Relaxed structures: HfMoCN

Hydrostatic pressure was applied to HfMoCN. The atoms and the lattice relaxed at each pressure.

HfMoCN (P-6), relaxed in PBEsol (VASP):
{"group": "P-6", "cell": {"a": 5.261, "c": 5.833}, "sites": [["C", "3k", 0.3905, 0.3729, 0.5], ["Hf", "1a", 0, 0, 0], ["Hf", "2h", "1/3", "2/3", 0.2479], ["Mo", "1b", 0, 0, 0.5], ["Mo", "2i", "2/3", "1/3", 0.2586], ["N", "3j", 0.4068, 0.395, 0]]}

HfMoCN (P-6), relaxed in PW91 (SIESTA):
{"group": "P-6", "cell": {"a": 5.329, "c": 5.896}, "sites": [["C", "3k", 0.3891, 0.3718, 0.5], ["Hf", "1a", 0, 0, 0], ["Hf", "2h", "1/3", "2/3", 0.2486], ["Mo", "1b", 0, 0, 0.5], ["Mo", "2i", "2/3", "1/3", 0.2601], ["N", "3j", 0.4042, 0.3929, 0]]}

HfMoCN (P-6), at 4 GPa, relaxed in r2SCAN (VASP):
{"group": "P-6", "cell": {"a": 5.269, "c": 5.843}, "sites": [["C", "3k", 0.3893, 0.3726, 0.5], ["Hf", "1a", 0, 0, 0], ["Hf", "2h", "1/3", "2/3", 0.2478], ["Mo", "1b", 0, 0, 0.5], ["Mo", "2i", "2/3", "1/3", 0.2601], ["N", "3j", 0.4045, 0.3944, 0]]}

HfMoCN (P-6), at 4 GPa, relaxed in PBEsol (VASP):
{"group": "P-6", "cell": {"a": 5.234, "c": 5.809}, "sites": [["C", "3k", 0.391, 0.3738, 0.5], ["Hf", "1a", 0, 0, 0], ["Hf", "2h", "1/3", "2/3", 0.248], ["Mo", "1b", 0, 0, 0.5], ["Mo", "2i", "2/3", "1/3", 0.2583], ["N", "3j", 0.4077, 0.3957, 0]]}

HfMoCN (P-6), at 4 GPa, relaxed in PW91 (SIESTA):
{"group": "P-6", "cell": {"a": 5.299, "c": 5.87}, "sites": [["C", "3k", 0.3897, 0.3727, 0.5], ["Hf", "1a", 0, 0, 0], ["Hf", "2h", "1/3", "2/3", 0.2487], ["Mo", "1b", 0, 0, 0.5], ["Mo", "2i", "2/3", "1/3", 0.2597], ["N", "3j", 0.4051, 0.3937, 0]]}

HfMoCN (P-6), at 8 GPa, relaxed in r2SCAN (VASP):
{"group": "P-6", "cell": {"a": 5.243, "c": 5.82}, "sites": [["C", "3k", 0.3898, 0.3734, 0.5], ["Hf", "1a", 0, 0, 0], ["Hf", "2h", "1/3", "2/3", 0.2479], ["Mo", "1b", 0, 0, 0.5], ["Mo", "2i", "2/3", "1/3", 0.2598], ["N", "3j", 0.4054, 0.395, 0]]}

HfMoCN (P-6), at 8 GPa, relaxed in PBEsol (VASP):
{"group": "P-6", "cell": {"a": 5.208, "c": 5.788}, "sites": [["C", "3k", 0.3915, 0.3746, 0.5], ["Hf", "1a", 0, 0, 0], ["Hf", "2h", "1/3", "2/3", 0.248], ["Mo", "1b", 0, 0, 0.5], ["Mo", "2i", "2/3", "1/3", 0.258], ["N", "3j", 0.4084, 0.3964, 0]]}

HfMoCN (P-6), at 8 GPa, relaxed in PW91 (SIESTA):
{"group": "P-6", "cell": {"a": 5.272, "c": 5.846}, "sites": [["C", "3k", 0.3902, 0.3735, 0.5], ["Hf", "1a", 0, 0, 0], ["Hf", "2h", "1/3", "2/3", 0.2487], ["Mo", "1b", 0, 0, 0.5], ["Mo", "2i", "2/3", "1/3", 0.2593], ["N", "3j", 0.4059, 0.3944, 0]]}

HfMoCN (P-6), at 12 GPa, relaxed in r2SCAN (VASP):
{"group": "P-6", "cell": {"a": 5.218, "c": 5.798}, "sites": [["C", "3k", 0.0569, 0.7074, 0.5], ["Hf", "1e", "2/3", "1/3", 0], ["Hf", "2g", 0, 0, 0.248], ["Mo", "1f", "2/3", "1/3", 0.5], ["Mo", "2h", "1/3", "2/3", 0.2595], ["N", "3j", 0.0729, 0.729, 0]]}

HfMoCN (P-6), at 12 GPa, relaxed in PBEsol (VASP):
{"group": "P-6", "cell": {"a": 5.184, "c": 5.767}, "sites": [["C", "3k", 0.392, 0.3754, 0.5], ["Hf", "1a", 0, 0, 0], ["Hf", "2h", "1/3", "2/3", 0.2481], ["Mo", "1b", 0, 0, 0.5], ["Mo", "2i", "2/3", "1/3", 0.2578], ["N", "3j", 0.4092, 0.397, 0]]}

HfMoCN (P-6), at 12 GPa, relaxed in PW91 (SIESTA):
{"group": "P-6", "cell": {"a": 5.247, "c": 5.823}, "sites": [["C", "3k", 0.0574, 0.7076, 0.5], ["Hf", "1e", "2/3", "1/3", 0], ["Hf", "2g", 0, 0, 0.2487], ["Mo", "1f", "2/3", "1/3", 0.5], ["Mo", "2h", "1/3", "2/3", 0.259], ["N", "3j", 0.0733, 0.7283, 0]]}
